Relaxed structures: GeSi4C5

In GeSi4C5, one Ge atom in 5 was replaced by Al, Ga or Sb. All runs used one cell of 50 atoms, in which the atoms and the lattice relaxed.

GeSi4C5 (I-4m2), relaxed in PBE (GPAW):
{"group": "I-4m2", "cell": {"a": 3.136, "c": 22.162}, "sites": [["C", "2a", 0, 0, 0], ["C", "4e", 0, 0, 0.1958], ["C", "4e", 0, 0, 0.4017], ["Ge", "2c", 0, 0.5, 0.25], ["Si", "4f", 0, 0.5, 0.0492], ["Si", "4f", 0, 0.5, 0.6474]]}

GeSi4C5 (I-4m2), relaxed in r2SCAN+D3(BJ) (GPAW):
{"group": "I-4m2", "cell": {"a": 3.107, "c": 21.955}, "sites": [["C", "2a", 0, 0, 0], ["C", "4e", 0, 0, 0.196], ["C", "4e", 0, 0, 0.4016], ["Ge", "2c", 0, 0.5, 0.25], ["Si", "4f", 0, 0.5, 0.0492], ["Si", "4f", 0, 0.5, 0.6476]]}

Al substituting for Ge in GeSi4C5 (I-4m2), 1 in 5, spin-polarized, relaxed in PBE (GPAW):
{"group": "I-4", "cell": {"a": 7.005, "c": 22.224}, "sites": [["Al", "2d", 0, 0.5, 0.75], ["C", "2a", 0, 0, 0], ["C", "4e", 0, 0, 0.1956], ["C", "4e", 0, 0, 0.4023], ["C", "8g", 0.0991, 0.3, 0.098], ["C", "8g", 0.1, 0.2999, 0.9019], ["C", "8g", 0.1001, 0.3001, 0.5001], ["C", "8g", 0.1003, 0.2998, 0.3043], ["C", "8g", 0.1005, 0.2992, 0.6948], ["Ge", "8g", 0.1022, 0.8011, 0.2503], ["Si", "4f", 0, 0.5, 0.1474], ["Si", "4f", 0, 0.5, 0.5492], ["Si", "8g", 0.0982, 0.7995, 0.6475], ["Si", "8g", 0.1, 0.7999, 0.4509], ["Si", "8g", 0.1003, 0.8001, 0.0491], ["Si", "8g", 0.1007, 0.7987, 0.8524]]}

Al substituting for Ge in GeSi4C5 (I-4m2), 1 in 5, spin-polarized, relaxed in r2SCAN+D3(BJ) (GPAW):
{"group": "I-4", "cell": {"a": 6.942, "c": 22.016}, "sites": [["Al", "2d", 0, 0.5, 0.75], ["C", "2a", 0, 0, 0], ["C", "4e", 0, 0, 0.1959], ["C", "4e", 0, 0, 0.4022], ["C", "8g", 0.0991, 0.3, 0.0981], ["C", "8g", 0.1, 0.2999, 0.9018], ["C", "8g", 0.1001, 0.3001, 0.5001], ["C", "8g", 0.1004, 0.2999, 0.304], ["C", "8g", 0.1007, 0.2988, 0.695], ["Ge", "8g", 0.102, 0.8011, 0.2503], ["Si", "4f", 0, 0.5, 0.1476], ["Si", "4f", 0, 0.5, 0.5493], ["Si", "8g", 0.0982, 0.7995, 0.6477], ["Si", "8g", 0.1, 0.7999, 0.4508], ["Si", "8g", 0.1003, 0.8001, 0.0492], ["Si", "8g", 0.1008, 0.7987, 0.8522]]}

Ga substituting for Ge in GeSi4C5 (I-4m2), 1 in 5, spin-polarized, relaxed in PBE (GPAW):
{"group": "I-4", "cell": {"a": 7.01, "c": 22.25}, "sites": [["C", "2a", 0, 0, 0], ["C", "4e", 0, 0, 0.1956], ["C", "4e", 0, 0, 0.4026], ["C", "8g", 0.0988, 0.3002, 0.0978], ["C", "8g", 0.0999, 0.2999, 0.9019], ["C", "8g", 0.1001, 0.3002, 0.5001], ["C", "8g", 0.1009, 0.3, 0.3044], ["C", "8g", 0.1025, 0.2951, 0.6937], ["Ga", "2d", 0, 0.5, 0.75], ["Ge", "8g", 0.1012, 0.8009, 0.2503], ["Si", "4f", 0, 0.5, 0.1473], ["Si", "4f", 0, 0.5, 0.5492], ["Si", "8g", 0.0987, 0.8002, 0.6471], ["Si", "8g", 0.1001, 0.7998, 0.451], ["Si", "8g", 0.1004, 0.8, 0.049], ["Si", "8g", 0.1009, 0.7996, 0.8528]]}

Ga substituting for Ge in GeSi4C5 (I-4m2), 1 in 5, spin-polarized, relaxed in r2SCAN+D3(BJ) (GPAW):
{"group": "I-4", "cell": {"a": 6.946, "c": 22.037}, "sites": [["C", "2a", 0, 0, 0], ["C", "4e", 0, 0, 0.1959], ["C", "4e", 0, 0, 0.4024], ["C", "8g", 0.0988, 0.3002, 0.098], ["C", "8g", 0.0999, 0.2999, 0.9018], ["C", "8g", 0.1001, 0.3002, 0.5001], ["C", "8g", 0.1008, 0.3, 0.3041], ["C", "8g", 0.1025, 0.2952, 0.6941], ["Ga", "2d", 0, 0.5, 0.75], ["Ge", "8g", 0.1012, 0.8009, 0.2503], ["Si", "4f", 0, 0.5, 0.1475], ["Si", "4f", 0, 0.5, 0.5493], ["Si", "8g", 0.0987, 0.8001, 0.6474], ["Si", "8g", 0.1001, 0.7998, 0.451], ["Si", "8g", 0.1004, 0.8, 0.0491], ["Si", "8g", 0.1008, 0.7995, 0.8525]]}

Sb substituting for Ge in GeSi4C5 (I-4m2), 1 in 5, relaxed in PBE (GPAW):
{"group": "I-4", "cell": {"a": 7.032, "c": 22.264}, "sites": [["C", "2a", 0, 0, 0], ["C", "4e", 0, 0, 0.1956], ["C", "4e", 0, 0, 0.4027], ["C", "8g", 0.099, 0.3007, 0.0977], ["C", "8g", 0.0998, 0.3, 0.9019], ["C", "8g", 0.1, 0.3001, 0.5001], ["C", "8g", 0.1014, 0.3007, 0.3045], ["C", "8g", 0.105, 0.2897, 0.6931], ["Ge", "8g", 0.0947, 0.7981, 0.2496], ["Sb", "2d", 0, 0.5, 0.75], ["Si", "4f", 0, 0.5, 0.1467], ["Si", "4f", 0, 0.5, 0.5489], ["Si", "8g", 0.1003, 0.7997, 0.0487], ["Si", "8g", 0.1003, 0.7996, 0.4514], ["Si", "8g", 0.1004, 0.8034, 0.8543], ["Si", "8g", 0.1021, 0.8026, 0.6457]]}
